Relaxed structures: CuInO2

One point defect at a time was put into CuInO2: O vacancy; In-on-Cu antisite; In vacancy. The perfect cell has 28 atoms. Its lattice was held, and the atoms relaxed.

A neutral O vacancy in CuInO2 (R-3m), 28-atom cell, relaxed in PBE:
{"group": "R3", "cell": {"a": 8.888, "c": 17.469}, "sites": [["Cu", "3a", 0, 0, 0.88], ["Cu", "9b", 0.0408, 0.2307, 0.5235], ["Cu", "9b", 0.1446, 0.7074, 0.8549], ["In", "3a", 0, 0, 0.3569], ["In", "9b", 0.0475, 0.2347, 0.0148], ["In", "9b", 0.1455, 0.7148, 0.3623], ["O", "3a", 0, 0, 0.764], ["O", "9b", 0.0404, 0.2372, 0.4173], ["O", "9b", 0.0461, 0.2305, 0.6296], ["O", "9b", 0.1393, 0.7071, 0.9609], ["O", "9b", 0.1471, 0.7126, 0.7488]]}

A neutral In-on-Cu antisite in CuInO2 (R-3m), 28-atom cell, relaxed in PBE:
28
Lattice="-5.0393 0.9698 5.8229 1.6798 -4.849 5.8229 3.3595 3.8792 5.8229" pbc="T T T"
O 0.02 -0.027 1.971
O -0.022 -1.979 3.989
O -1.71 0.958 4.029
O 1.721 0.954 4.023
In 1.24 -4.095 5.824
Cu 1.647 0.914 5.847
Cu -0.109 -1.8 5.851
Cu -1.642 0.912 5.859
O -0.011 -1.921 7.718
O -1.672 0.937 7.693
O 1.652 0.946 7.675
In 3.355 -0.026 8.613
In -1.673 -2.935 8.7
In -1.67 2.875 8.709
In -3.36 -0.024 8.775
In -0.004 -0.019 8.787
In 1.686 2.881 8.784
In 1.681 -2.93 8.875
O -1.701 -1.003 9.822
O 1.713 -0.966 9.814
O 0.004 1.916 9.815
Cu 0.06 1.917 11.642
Cu -1.764 -1.046 11.656
Cu 1.772 -0.976 11.65
O -1.727 -1.042 13.49
O 1.731 -1.014 13.484
O 0.013 1.948 13.467
O 0.013 -0.049 15.499

A neutral In vacancy in CuInO2 (R-3m), 28-atom cell, spin-polarized, relaxed in PBE:
{"group": "R-3", "cell": {"a": 8.888, "c": 17.469}, "sites": [["Cu", "3a", 0, 0, 0], ["Cu", "18f", 0.0564, 0.2629, 0.6677], ["In", "18f", 0.0511, 0.243, 0.1673], ["O", "6c", 0, 0, 0.1059], ["O", "18f", 0.0478, 0.2377, 0.7709], ["O", "18f", 0.0548, 0.2694, 0.5663]]}
